Relaxed structures: RhIn

In RhIn, every Rh atom was replaced by Pd or Sb. Each began in the structure of RhIn, and the atoms and the lattice relaxed within its symmetry.

SbIn (Pm-3m), held on the lattice of RhIn, relaxed in r2SCAN:
{"group": "Pm-3m", "cell": {"a": 3.204}, "sites": [["In", "1a", 0, 0, 0], ["Sb", "1b", 0.5, 0.5, 0.5]]}
